Computed properties of MnCo3Pd2Ni2 (P-4m2)

This crystal was built from MnCo3Pt2Ni2 (P-4m2; itself made from FePt2Ni by substitution) by replacing Pt by Pd.

How was it computed?
Structure relaxed by PBEsol in the program VASP. Also run on that structure: the hybrid HSE06 (our DFT code). Relaxed separately: the machine-learned potential PET-OMat-S.

Computing times, on virtual CPUs of a shared AMD EPYC server
Method | k-points | One run
PBEsol (VASP) | 10×10×5 | not given
MS-B86bl (VASP) | 10×10×5 | not given
r2SCAN (our DFT code) | 10×10×5 | 97 s on 1 CPU
HSE06 (our DFT code) | 8×8×4 | 92 s on 8 CPUs
HSE12s (our DFT code) | 8×8×4 | 92 s on 8 CPUs
PET-OMat-S | n/a | under 1 s on 1 CPU
PBEsol+DMFT (w2dynamics) | 14×14×6 | not given
One run is the wall time to compute the 8-atom cell from scratch, at fixed geometry with those k-points, plus any analysis of its bands, orbitals and charges, which differs between methods. DMFT's k-points and times are for primitive cells, which can have fewer atoms, and one run covers its bands and all the iterations of its loop.

The formation energy's elemental references include antiferromagnetic fcc Mn. The anisotropy is the energy with the spins across an axis, as a mean over such directions, less that with them along it. Here that axis is the crystal's main axis of symmetry. It is the spin-orbit part alone, with no dipolar or shape energy, for a perfectly ordered crystal at 0 K, from the magnetic force theorem on a finer k-mesh than the one listed (in the first method, 18×18×9). In tests on 17 metals, PBEsol gave the measured sign for 16, but came within a factor of two for only 10. HSE06 tends to make a metal's bands too wide and its moments too large, so a GGA is often nearer to measurement. The spins were started parallel, and another order may lie lower.

What does the calculation predict?
Property | Method and value
Formation energy (eV/atom) | PBEsol gives 0.032, PET-OMat-S gives 0.000
Spin moment per atom (μB) | PBEsol gives 1.35, HSE06 gives 1.48
Volume per atom (Å³) | PBEsol gives 11.87, PET-OMat-S gives 12.38
Magnetocrystalline anisotropy (positive for an easy axis), in meV/atom | PBEsol gives 0.020

It has no band gap in PBEsol. It has none in HSE06 or HSE12s either. Dynamical mean-field theory (PBEsol+DMFT in w2dynamics; U = 7.3 eV and J = 0.88 eV on Co d; U = 6 eV and J = 0.76 eV on Mn d; U = 8.5 eV and J = 0.93 eV on Ni d; U = 5.1 eV and J = 0.7 eV on Pd d) describes the paramagnet at 600 K. Such results depend on U and J. The paramagnet is a metal whose carriers scatter off the localised d electrons of Mn, so no mass enhancement is given. It has unscreened d moments of up to 3.7 μB.

What is known of its stability?
At 0 K, PBEsol in our DFT code finds no imaginary vibration at the zone centre. In PBEsol it is unstable against its elements.

Where are the atoms?
The crystal is tetragonal (P-4m2). Its primitive cell in POSCAR format:
MnCo3Pd2Ni2
1.0
3.6337 0 0
0 3.6337 0
0 0 7.1938
Mn Co Ni Pd
1 3 2 2
Direct
0 0 0.5
0 0 0
0 0.5 0.2356
0.5 0 0.7644
0.5 0.5 0
0.5 0.5 0.5
0.5 0 0.2464
0 0.5 0.7536